Relaxed structures: Si

In pure Si, every Si atom was replaced by Ge, In or Pb. Each began in the structure of Si, and the atoms and the lattice relaxed within its symmetry.

Si (I41/amd), relaxed in PBE (SIESTA):
{"group": "I4_1/amd", "origin": 2, "cell": {"a": 4.848, "c": 2.634}, "sites": [["Si", "4a", 0, 0.25, 0.875]]}

Ge (I41/amd), unstable to distortion according to a learned potential, relaxed in PBE (SIESTA):
{"group": "I4_1/amd", "origin": 2, "cell": {"a": 5.271, "c": 2.872}, "sites": [["Ge", "4a", 0, 0.25, 0.875]]}

In (I41/amd), unstable to distortion according to a learned potential, relaxed in r2SCAN (VASP):
{"group": "I4_1/amd", "origin": 2, "cell": {"a": 5.92, "c": 3.129}, "sites": [["In", "4a", 0, 0.25, 0.875]]}

In (I41/amd), unstable to distortion according to a learned potential, relaxed in PBE (SIESTA):
{"group": "I4_1/amd", "origin": 2, "cell": {"a": 6.025, "c": 3.2}, "sites": [["In", "4a", 0, 0.25, 0.875]]}

Pb (I41/amd), unstable to distortion according to a learned potential, relaxed in PBE (SIESTA):
{"group": "I4_1/amd", "origin": 2, "cell": {"a": 6.307, "c": 3.387}, "sites": [["Pb", "4a", 0, 0.25, 0.875]]}
